Relaxed structures: ZnSe

In ZnSe, every Zn atom was replaced by Mg or Cd. Each began in the structure of ZnSe, and the atoms and the lattice relaxed within its symmetry.

ZnSe (F-43m), relaxed in LDA (Quantum ESPRESSO):
{"group": "F-43m", "cell": {"a": 5.565}, "sites": [["Se", "4d", 0.25, 0.25, 0.75], ["Zn", "4a", 0, 0, 0]]}

MgSe (F-43m), relaxed in LDA (Quantum ESPRESSO):
{"group": "F-43m", "cell": {"a": 5.872}, "sites": [["Mg", "4a", 0, 0, 0], ["Se", "4d", 0.25, 0.25, 0.75]]}
